Relaxed structures: RhNiCu6

In RhNiCu6, every Ni atom was replaced by Al, Pd or Ir. Each began in the structure of RhNiCu6, and the atoms and the lattice relaxed within its symmetry.

RhNiCu6 (P4/mmm), relaxed in GAM (VASP):
{"group": "P4/mmm", "cell": {"a": 3.69, "c": 7.417}, "sites": [["Cu", "1c", 0.5, 0.5, 0], ["Cu", "1d", 0.5, 0.5, 0.5], ["Cu", "4i", 0, 0.5, 0.2424], ["Ni", "1a", 0, 0, 0], ["Rh", "1b", 0, 0, 0.5]]}

RhAlCu6 (P4/mmm), relaxed in PBEsol (our DFT code):
{"group": "P4/mmm", "cell": {"a": 3.72, "c": 6.92}, "sites": [["Al", "1a", 0, 0, 0], ["Cu", "1c", 0.5, 0.5, 0], ["Cu", "1d", 0.5, 0.5, 0.5], ["Cu", "4i", 0, 0.5, 0.2471], ["Rh", "1b", 0, 0, 0.5]]}

RhAlCu6 (P4/mmm), relaxed in GAM (VASP):
{"group": "P4/mmm", "cell": {"a": 3.85, "c": 7.004}, "sites": [["Al", "1a", 0, 0, 0], ["Cu", "1c", 0.5, 0.5, 0], ["Cu", "1d", 0.5, 0.5, 0.5], ["Cu", "4i", 0, 0.5, 0.2452], ["Rh", "1b", 0, 0, 0.5]]}

RhPdCu6 (P4/mmm), relaxed in GAM (VASP):
{"group": "P4/mmm", "cell": {"a": 3.747, "c": 7.587}, "sites": [["Cu", "1c", 0.5, 0.5, 0], ["Cu", "1d", 0.5, 0.5, 0.5], ["Cu", "4i", 0, 0.5, 0.2522], ["Pd", "1a", 0, 0, 0], ["Rh", "1b", 0, 0, 0.5]]}

RhPdCu6 (P4/mmm), held on the lattice of RhNiCu6, relaxed in r2SCAN (our DFT code):
{"group": "P4/mmm", "cell": {"a": 3.593, "c": 7.215}, "sites": [["Cu", "1c", 0.5, 0.5, 0], ["Cu", "1d", 0.5, 0.5, 0.5], ["Cu", "4i", 0, 0.5, 0.2514], ["Pd", "1a", 0, 0, 0], ["Rh", "1b", 0, 0, 0.5]]}

RhPdCu6 (P4/mmm), held on the lattice of RhNiCu6, relaxed in PBEsol (our DFT code):
{"group": "P4/mmm", "cell": {"a": 3.583, "c": 7.173}, "sites": [["Cu", "1c", 0.5, 0.5, 0], ["Cu", "1d", 0.5, 0.5, 0.5], ["Cu", "4i", 0, 0.5, 0.2513], ["Pd", "1a", 0, 0, 0], ["Rh", "1b", 0, 0, 0.5]]}

RhPdCu6 (P4/mmm), held on the lattice of RhNiCu6, relaxed in GAM (VASP):
{"group": "P4/mmm", "cell": {"a": 3.69, "c": 7.417}, "sites": [["Cu", "1c", 0.5, 0.5, 0], ["Cu", "1d", 0.5, 0.5, 0.5], ["Cu", "4i", 0, 0.5, 0.2518], ["Pd", "1a", 0, 0, 0], ["Rh", "1b", 0, 0, 0.5]]}
